Relaxed structures: AlN

In a sheet of AlN, a fraction x of the Al atoms was replaced by Ga. Every composition used one cell of 8 atoms with 4 of these sites, and the atoms and the in-plane lattice relaxed.

A sheet of Al3GaN4, relaxed in PBE (Quantum ESPRESSO):
8
Lattice="-6.302 0 0 3.151 -5.4577 0 0 0 13" pbc="T T F"
N -1.545 -4.53 6.5
N 1.545 -4.53 6.5
Al -4.72 -2.725 6.5
Al -1.582 -2.725 6.5
N 0 -1.855 6.5
N -3.151 -1.819 6.5
Al -3.151 -0.008 6.5
Ga 0 0 6.5

A sheet of AlGaN2, relaxed in PBE (Quantum ESPRESSO):
8
Lattice="-6.3432 -0.0008 0 3.1709 -5.4937 0 0 0 13" pbc="T T F"
Ga 3.164 -5.49 6.5
N -1.556 -4.596 6.5
N 1.554 -4.56 6.5
Al -4.751 -2.752 6.5
Ga -1.593 -2.744 6.5
N -3.203 -1.814 6.5
N 0.03 -1.849 6.5
Al -3.164 -0.005 6.5

A sheet of AlGa3N4, relaxed in PBE (Quantum ESPRESSO):
8
Lattice="-6.3847 0 0 3.1923 -5.5293 0 0 0 13" pbc="T T F"
Ga 0 -5.521 6.5
N -1.626 -4.625 6.5
N 1.626 -4.625 6.5
Ga -1.589 -2.769 6.5
Ga 1.589 -2.769 6.5
N -3.192 -1.843 6.5
N 0 -1.808 6.5
Al 0 0 6.5
